Relaxed structures: TiSi4C5

In TiSi4C5, one C atom in 25 (next to 4 Si) was replaced by B, N or Ge. All runs used one cell of 50 atoms, in which the atoms and the lattice relaxed.

B substituting for C (next to 4 Si) in TiSi4C5 (Imm2), 1 in 25, relaxed in r2SCAN:
50
Lattice="6.2439 0.0007 -4.4317 3.1327 0.0034 8.8785 -4.6907 -7.9193 -2.2256" pbc="T T T"
C 3.146 -4.749 -4.415
Ti -1.569 -7.91 -3.325
Ti 1.542 -7.907 -3.323
Si 1.598 -4.721 -3.278
Si 4.678 -1.667 -3.33
C 4.675 -0.058 -2.371
C -1.567 -6.215 -2.163
C 1.573 -3.159 -2.177
C 4.684 -3.185 -2.189
C 1.58 -6.219 -2.149
Si -3.132 -6.287 -1.105
Si 0.004 -6.281 -1.106
Si 3.13 -6.286 -1.09
Si -0.001 -3.203 -1.102
Si 3.13 -3.194 -1.087
C 0 -7.916 -0.145
C 0.003 -4.746 0.021
C 3.121 -4.742 0.032
C -0.011 -1.713 0.029
C 3.127 -1.693 0.04
C 6.259 -1.695 0.032
Ti -1.569 -7.903 1.112
Si -1.548 -4.723 1.125
Si 1.561 -4.71 1.121
Si 4.675 -4.705 1.129
Si 1.551 -1.619 1.093
Si 4.696 -1.61 1.098
C 1.548 0 2.077
C 7.818 -0.001 2.095
C 1.533 -6.224 2.227
C 4.709 -6.207 2.244
C 1.549 -3.145 2.215
C 4.706 -3.144 2.219
C -1.565 -6.212 2.262
Si 3.11 -6.364 3.294
Si -0.004 -6.287 3.324
Si 0.006 -3.193 3.332
Si 6.241 -3.196 3.349
Si 3.119 -3.147 3.31
Ti 6.25 -0.013 3.348
B 3.146 -4.759 4.426
C -0.012 -4.746 4.452
C 3.133 -1.665 4.48
C 6.246 -1.717 4.491
Si 1.569 -1.622 5.542
Si 1.522 -4.718 5.588
Si 4.689 -1.631 5.554
C 4.693 0.003 6.521
C 1.563 -3.156 6.683
Ti 3.131 -0.001 7.786

B substituting for C (next to 4 Si) in TiSi4C5 (Imm2), 1 in 25, relaxed in PBEsol:
50
Lattice="6.2324 0.0013 -4.4233 3.1284 0.0032 8.8638 -4.6833 -7.9122 -2.2221" pbc="T T T"
C 3.141 -4.744 -4.409
Ti -1.568 -7.902 -3.313
Ti 1.537 -7.899 -3.312
Si 1.595 -4.717 -3.275
Si 4.668 -1.665 -3.322
C 4.665 -0.059 -2.357
C -1.564 -6.213 -2.162
C 1.57 -3.157 -2.176
C 4.676 -3.184 -2.186
C 1.577 -6.218 -2.148
Si -3.127 -6.283 -1.101
Si 0.004 -6.277 -1.102
Si 3.125 -6.283 -1.085
Si -0.002 -3.201 -1.104
Si 3.124 -3.191 -1.087
C 0 -7.908 -0.135
C 0.003 -4.741 0.019
C 3.115 -4.737 0.03
C -0.012 -1.708 0.026
C 3.122 -1.687 0.038
C 6.25 -1.688 0.029
Ti -1.568 -7.896 1.115
Si -1.545 -4.72 1.121
Si 1.558 -4.705 1.117
Si 4.667 -4.7 1.125
Si 1.548 -1.614 1.091
Si 4.689 -1.604 1.097
C 1.544 0 2.083
C 7.805 -0.001 2.101
C 1.529 -6.222 2.22
C 4.702 -6.204 2.238
C 1.547 -3.142 2.208
C 4.699 -3.139 2.213
C -1.562 -6.211 2.256
Si 3.104 -6.364 3.287
Si -0.005 -6.284 3.321
Si 0.007 -3.19 3.324
Si 6.23 -3.192 3.341
Si 3.114 -3.14 3.3
Ti 6.24 -0.014 3.349
B 3.141 -4.755 4.414
C -0.012 -4.741 4.442
C 3.129 -1.659 4.471
C 6.235 -1.712 4.482
Si 1.567 -1.618 5.535
Si 4.681 -1.628 5.548
Si 1.52 -4.714 5.574
C 4.684 0.004 6.52
C 1.561 -3.154 6.668
Ti 3.126 0 7.781

B substituting for C (next to 4 Si) in TiSi4C5 (Imm2), 1 in 25, relaxed in HSE06:
50
Lattice="6.2184 0.007 -4.4296 3.1301 0.006 8.8887 -4.6844 -7.8995 -2.2313" pbc="T T T"
C 3.121 -4.729 -4.412
Ti -1.582 -7.887 -3.33
Ti 1.519 -7.875 -3.327
Si 1.575 -4.698 -3.254
Si 4.655 -1.657 -3.325
C 4.647 -0.049 -2.362
C -1.567 -6.205 -2.162
C 4.666 -3.17 -2.183
C 1.565 -3.144 -2.167
C 1.567 -6.205 -2.143
Si -3.137 -6.269 -1.1
Si -0.003 -6.262 -1.097
Si 3.114 -6.266 -1.085
Si -0.004 -3.189 -1.098
Si 3.117 -3.177 -1.082
C -0.003 -4.729 0.022
C 3.113 -4.725 0.033
C -0.015 -1.696 0.028
C 3.116 -1.676 0.041
C 6.239 -1.674 0.03
Ti -1.575 -7.882 1.111
Si -1.549 -4.708 1.129
Si 1.553 -4.696 1.121
Si 4.663 -4.685 1.135
Si 1.543 -1.613 1.094
Si 4.681 -1.601 1.099
C 1.538 0.002 2.089
C 4.671 0.005 2.093
C 7.793 0.002 2.107
C 1.52 -6.221 2.212
C 4.692 -6.187 2.249
C 1.546 -3.134 2.212
C 4.696 -3.127 2.219
C -1.562 -6.2 2.262
Si -0.006 -6.272 3.321
Si 3.078 -6.342 3.29
Si 0.012 -3.181 3.33
Si 3.11 -3.134 3.302
Ti 6.227 -0.017 3.348
Si 6.217 -3.181 3.36
B 3.161 -4.741 4.412
C 0.008 -4.734 4.45
C 3.127 -1.653 4.481
C 6.228 -1.703 4.502
Si 1.569 -1.618 5.543
Si 1.516 -4.708 5.615
Si 4.675 -1.626 5.564
C 4.678 0.007 6.536
C 1.566 -3.147 6.688
Ti 3.121 0.004 7.792

N substituting for C (next to 4 Si) in TiSi4C5 (Imm2), 1 in 25, relaxed in r2SCAN:
50
Lattice="6.2167 0.0001 -4.406 3.1085 0.0001 8.8123 -4.6628 -7.9008 -2.2032" pbc="T T T"
C 0.003 -7.88 -4.545
C 3.093 -4.738 -4.392
Si 1.569 -4.702 -3.286
Si 4.666 -1.615 -3.316
C -1.544 -6.179 -2.177
C 1.539 -6.18 -2.181
C 1.545 -3.167 -2.196
C 4.662 -3.154 -2.185
Si -3.107 -6.273 -1.112
Si -0.002 -6.274 -1.105
Si 3.108 -6.273 -1.119
Si 0.003 -3.198 -1.087
Si 3.11 -3.201 -1.096
Ti 3.104 -0.008 -1.078
Ti 6.222 -0.006 -1.077
C -3.1 -7.897 -0.151
C -0.001 -7.898 -0.146
C -0.001 -4.741 0.022
C 3.11 -4.744 0.015
C 0.007 -1.714 0.043
C 3.106 -1.722 0.04
C 6.21 -1.721 0.048
Ti 1.557 -7.891 1.124
Si -1.555 -4.7 1.113
Si 1.556 -4.705 1.11
Si 4.662 -4.705 1.11
Si 1.56 -1.629 1.098
Si 4.655 -1.628 1.098
C 7.767 0.001 2.045
C -1.551 -6.186 2.24
C 1.559 -3.173 2.237
C 4.656 -3.174 2.235
C 1.567 -6.168 2.268
C 4.653 -6.17 2.262
Si -0.001 -6.278 3.3
Si 3.111 -6.295 3.282
Si -0.006 -3.195 3.315
Si 3.108 -3.181 3.306
Si 6.219 -3.195 3.312
Ti 3.108 -0.006 3.329
C 0.015 -4.741 4.425
N 3.108 -4.734 4.434
C 6.221 -1.709 4.439
C 3.108 -1.743 4.451
Si 1.538 -4.702 5.529
Si 1.55 -1.627 5.498
Si 4.666 -1.627 5.496
C 4.66 -0.004 6.463
C 1.565 -3.167 6.62
Ti 3.098 0.001 7.731

N substituting for C (next to 4 Si) in TiSi4C5 (Imm2), 1 in 25, relaxed in PBEsol:
50
Lattice="6.2089 -0.0001 -4.401 3.106 0 8.8042 -4.6574 -7.8877 -2.2016" pbc="T T T"
C 0.001 -7.866 -4.527
C 3.09 -4.73 -4.39
Si 1.567 -4.695 -3.286
Si 4.66 -1.609 -3.309
C -1.542 -6.178 -2.178
C 1.536 -6.177 -2.181
C 1.544 -3.161 -2.196
C 4.657 -3.149 -2.186
Si -3.102 -6.265 -1.11
Si -0.002 -6.266 -1.102
Si 3.103 -6.264 -1.116
Si 0.004 -3.191 -1.089
Si 3.106 -3.195 -1.099
Ti 3.099 -0.009 -1.077
Ti 6.215 -0.008 -1.074
C -3.099 -7.884 -0.139
C -0.004 -7.885 -0.133
C 3.099 -7.885 -0.144
C -0.001 -4.732 0.019
C 3.107 -4.735 0.013
C 0.008 -1.704 0.041
C 3.102 -1.712 0.037
C 6.203 -1.712 0.047
Ti 1.554 -7.878 1.123
Si -1.554 -4.694 1.108
Si 1.555 -4.698 1.105
Si 4.658 -4.699 1.105
Si 1.559 -1.625 1.101
Si 4.649 -1.625 1.101
C -1.55 -6.183 2.233
C 1.558 -3.17 2.233
C 4.652 -3.171 2.231
C 1.566 -6.165 2.262
C 4.648 -6.169 2.257
Si -0.001 -6.269 3.297
Si 3.107 -6.283 3.284
Si -0.005 -3.188 3.308
Si 3.105 -3.176 3.301
Si 6.214 -3.189 3.305
Ti 3.105 -0.008 3.328
C 0.016 -4.732 4.417
N 3.106 -4.727 4.428
C 3.105 -1.733 4.445
C 6.216 -1.699 4.432
Ti -1.561 -7.887 5.525
Si 1.538 -4.696 5.52
Si 1.549 -1.622 5.497
Si 4.662 -1.622 5.494
C 4.652 -0.003 6.468
C 1.565 -3.162 6.612

N substituting for C (next to 4 Si) in TiSi4C5 (Imm2), 1 in 25, relaxed in HSE06:
50
Lattice="6.2065 -0.0015 -4.3988 3.1032 -0.0009 8.7975 -4.6528 -7.8774 -2.1992" pbc="T T T"
C 0.005 -7.857 -4.529
C 3.087 -4.724 -4.385
Si 1.564 -4.689 -3.282
Si 4.662 -1.611 -3.312
C -1.545 -6.171 -2.175
C 1.531 -6.169 -2.18
C 1.546 -3.16 -2.193
C 4.657 -3.147 -2.183
Si -3.103 -6.252 -1.106
Si -0.003 -6.256 -1.101
Si 3.099 -6.254 -1.119
Si 0.006 -3.188 -1.086
Si 3.108 -3.192 -1.096
Ti 3.103 -0.009 -1.078
Ti 6.211 -0.009 -1.081
C 3.103 -7.878 -0.155
C -3.092 -7.874 -0.143
C -0.001 -7.876 -0.132
C -0.003 -4.726 0.02
C 3.104 -4.73 0.014
C 0.014 -1.704 0.042
C 3.105 -1.709 0.038
C 6.204 -1.711 0.045
Ti 1.565 -7.87 1.116
Si -1.554 -4.687 1.11
Si 1.552 -4.693 1.107
Si 4.654 -4.693 1.107
Si 1.562 -1.629 1.1
Si 4.651 -1.625 1.099
C -1.551 -6.175 2.234
C 1.56 -3.168 2.234
C 4.652 -3.168 2.23
C 1.558 -6.159 2.261
C 4.643 -6.16 2.257
Si -0.003 -6.258 3.298
Si 3.102 -6.277 3.276
Si -0.004 -3.185 3.308
Si 3.107 -3.175 3.301
Si 6.212 -3.187 3.304
Ti 3.102 -0.007 3.323
C 0.014 -4.726 4.417
N 3.102 -4.721 4.425
C 3.109 -1.733 4.441
C 6.214 -1.699 4.429
Ti -1.566 -7.877 5.518
Si 1.537 -4.691 5.517
Si 1.551 -1.625 5.488
Si 4.662 -1.626 5.492
C 4.65 -0.005 6.463
C 1.566 -3.16 6.607
